Trigonal HfTaNbSe6 from first principles

HfTaNbSe6 was derived from HfZrNbS6 (P3m1; itself made from HfS2 by substitution) by replacing S by Se, then replacing Zr by Ta.

How was it computed?
The geometry is from rev-vdW-DF2 (VASP, 450 eV cutoff) under symmetry constraints.

Computing times, on virtual CPUs of a shared server
Method | k-points | Work | Runs | Total CPU time
rev-vdW-DF2 (VASP) | 9×9×2 | 4 cells of 9 atoms, relaxed | 43 | 12 h
This crystal was computed as one of a series. A total includes any relaxation, mostly from another method's geometry, and further runs for band edges, spin states, other properties or references, whose cells and meshes can differ.

The density of states is a broadened average over interpolated bands, and can be 20% or more from the value at the Fermi level itself.

Where are the atoms?
data_HfTaNbSe6
_symmetry_space_group_name_H-M 'P3m1'
_symmetry_Int_Tables_number 156
_cell_length_a 3.557
_cell_length_b 3.557
_cell_length_c 18.576
_cell_angle_alpha 90
_cell_angle_beta 90
_cell_angle_gamma 120
loop_
_atom_site_label
_atom_site_fract_x
_atom_site_fract_y
_atom_site_fract_z
Se1 0.6667 0.3333 0.7556
Se2 0.3333 0.6667 0.9112
Se3 0.6667 0.3333 0.4224
Se4 0.3333 0.6667 0.5804
Se5 0.6667 0.3333 0.087
Se6 0.3333 0.6667 0.2434
Ta1 0 0 0.668
Nb1 0 0 0.9991
Hf1 0 0 0.3329

What does the calculation predict?
Method | Formation energy (eV/atom) | Volume per atom (Å³) | Density of states at E_F (states/eV per atom)
rev-vdW-DF2 | −0.968 | 22.62 | 0.50

It has no band gap in rev-vdW-DF2, and the states at the Fermi level are mainly Nb d, Ta d and Se p.